Relaxed structures: Mg3Zn5O8

The amount of Ni in Mg3Zn5O8 was varied, by putting it in place of one Zn atom (site 1 of 3) in cells of 32 and 16 atoms. In each cell the atoms and the lattice relaxed.

Ni substituting for Zn (site 1 of 3) in Mg3Zn5O8 (Amm2), 10% Ni, spin-polarized, relaxed in LDA (VASP):
32
Lattice="-6.4342 0 0 -3.2171 -6.395 4.444 3.2171 6.3914 4.4391" pbc="T T T"
Zn -4.806 -0.009 1.08
Zn -1.628 -0.009 1.08
O -4.818 -1.592 2.224
O -1.616 -1.592 2.224
O -4.814 1.577 2.223
O -1.62 1.577 2.223
Zn -6.434 -4.769 3.316
Zn -3.217 -4.769 3.349
Mg -6.434 -1.594 3.31
Mg -3.217 -1.595 3.328
Mg -3.217 1.579 3.33
Mg 0 1.578 3.299
Zn -3.217 4.778 3.37
O -6.434 -0.004 4.448
O 0 3.199 4.394
O -3.217 -6.383 4.451
O -6.434 -3.183 4.45
O -3.217 -3.175 4.471
O -3.217 -0.01 4.466
O -3.217 3.17 4.455
Zn -1.59 3.216 5.535
Zn 1.59 3.216 5.535
Zn -8.037 -3.211 5.575
Zn -4.832 -3.211 5.575
Mg -4.831 -0.003 5.571
Mg -1.604 -0.003 5.571
O -4.843 -1.603 6.704
O -1.591 -1.603 6.704
O -4.836 1.613 6.663
O -1.598 1.613 6.663
Ni -3.217 -1.615 7.726
O -3.217 -0.024 8.82

Ni substituting for Zn (site 1 of 3) in Mg3Zn5O8 (Amm2), 20% Ni, spin-polarized, relaxed in LDA (VASP):
16
Lattice="-3.2062 0 0 0 6.4096 -4.4296 0 -6.3986 -4.4142" pbc="T T T"
Zn -1.603 -0.013 -7.795
O -1.603 -1.582 -6.634
O -1.603 1.57 -6.642
Zn 0 -4.752 -5.517
Mg 0 -1.586 -5.535
Mg 0 1.574 -5.544
O 0 3.186 -4.456
O 0 -3.163 -4.385
O 0 -0.006 -4.392
Zn -1.603 3.238 -3.353
Zn -1.603 -3.213 -3.267
Mg -1.603 0.007 -3.271
O -1.603 1.641 -2.212
O -1.603 -1.599 -2.134
Ni 0 -1.624 -1.128
O 0 0.001 -0.057
